Computed properties of Li3PS2Se2 (P21)

This crystal was modelled from Na3PS2Se2 (Fmm2; itself made from Na3PS4 by substitution) by replacing Na by Li, then rearranging the S and Se atoms into a pattern of space group P21.

Method
VASP relaxed the cell in PBE, with PBE PAW potentials (Li_sv, P, S, Se), a 520 eV cutoff, Gaussian smearing of 0.02 eV. That geometry also served for the hybrid PBE0@PBE (GPAW).

Computing times, on virtual CPUs of a shared Intel Xeon (Granite Rapids) server
Method | k-points | One run
PBE (VASP) | 4×4×3 | not given
r2SCAN+SOC (our DFT code) | 4×4×3 | 8.1 min on 4 CPUs
PBE0@PBE (GPAW) | 2×2×2 | not given
One run is the wall time to compute the 16-atom cell from scratch, at fixed geometry with those k-points, plus any analysis of its bands, orbitals and charges, which differs between methods.

The formation energy's elemental references include orthorhombic P and the S8 molecule.

Structure
The crystal is monoclinic (P21). Its primitive cell in extended XYZ format, in Å:
16
Lattice="0 4.5896 -4.5318 0 4.5462 4.488 8.4807 0 0" pbc="T T T"
Li 2.922 4.518 -4.057
Li 7.163 4.639 -0.497
Li 1.636 6.828 -2.063
Li 5.877 6.875 1.997
Li 5.847 2.422 2.18
Li 1.606 6.692 2.286
P 8.074 9.082 -0.025
P 3.833 4.622 -0.041
S 1.051 4.487 3.06
S 5.291 4.627 1.406
S 2.698 6.334 0.101
S 6.938 7.369 -0.167
Se 4.854 4.661 -2.056
Se 0.613 4.497 -2.498
Se 6.841 1.791 -0.112
Se 2.601 2.776 0.091

Stability
At 0 K, PBE in our DFT code finds no imaginary vibration at the zone centre, though the machine-learned potential PET-OMAD-S finds a vibration that is very soft or unstable. In PBE another ordering, of space group P-421m, lies 16 meV/atom lower.

Properties
Property | Method and value
Band gap (eV) | PBE gives 1.81, PBE0@PBE gives 3.50
Formation energy (eV/atom) | PBE gives −0.836
Volume per atom (Å³) | PBE gives 21.84

In PBE the gap is direct in this ordered cell; the valence edge is mainly Se p and S p; the conduction edge is mainly P s, Se p and S p. LDA in the program GPAW disagrees on the volume per atom, giving 19.82 Å³. Local-orbital PBE in the program CP2K has no result, as its relaxation didn't settle in 14 steps.